Computed properties of LiCu2SbSe4 (I-42m)

The starting structure is a calculated one from the Alexandria database (agm004872661).

VASP relaxed the cell in r2SCAN, with PBE PAW potentials (Li_sv, Cu, Se, Sb), a 520 eV cutoff, Gaussian smearing of 0.1 eV. That geometry also served for the hybrid HSE06 (VASP). A copy was also relaxed with PBEsol (GPAW) and the machine-learned potential MACE-MPA-0.

Computing times, on virtual CPUs of a shared AMD EPYC server
Method | k-points | One run
r2SCAN (VASP) | 9×9×9 | not given
r2SCAN (GPAW) | 9×9×9 | 14 min on 8 CPUs
PBEsol (GPAW) | 9×9×9 | 3.2 min on 8 CPUs
mBJ (VASP) | 9×9×9 | not given
SCAN+rVV10 (VASP) | 9×9×9 | not given
r2SCANh (VASP) | 3×3×3 | not given
HSE06 (VASP) | 5×5×5 | not given
MACE-MPA-0 | n/a | under 1 s on 1 CPU
One run is the wall time to compute the 8-atom cell from scratch, at fixed geometry with those k-points, plus any analysis of its bands, orbitals and charges, which differs between methods. Semilocal runs correct the energies, forces and stresses of r2SCANh (VASP) for a coarse k-mesh, and a single run's time leaves them out.

Spin-orbit coupling is left out of the properties listed below, though the crystal holds Sb.

Tetragonal, I-42m (No. 121), with a = 5.781 Å, c = 11.252 Å
Li 2a (0, 0, 0)
Cu 4d (0, 1/2, 1/4)
Se 8i (1/4, 1/4, 0.3630)
Sb 2b (0, 0, 1/2)

Li has 4 Se at 2.56 Å; Cu has 4 Se at 2.41 Å; Sb has 4 Se at 2.56 Å.

Property | Method and value
Band gap (eV) | r2SCAN gives 0.06, HSE06 gives 0.71, PBEsol gives 0.00
Formation energy (eV/atom) | r2SCAN gives −0.462, PBEsol gives −0.343, MACE-MPA-0 gives −0.388
Volume per atom (Å³) | r2SCAN gives 23.50, PBEsol gives 23.11, MACE-MPA-0 gives 24.33
Bulk modulus (GPa) | MACE-MPA-0 gives 39

The r2SCAN gap is so narrow that the bands may be crossed or inverted.

At 0 K, MACE-MPA-0 finds no imaginary vibration in a supercell of 64 atoms.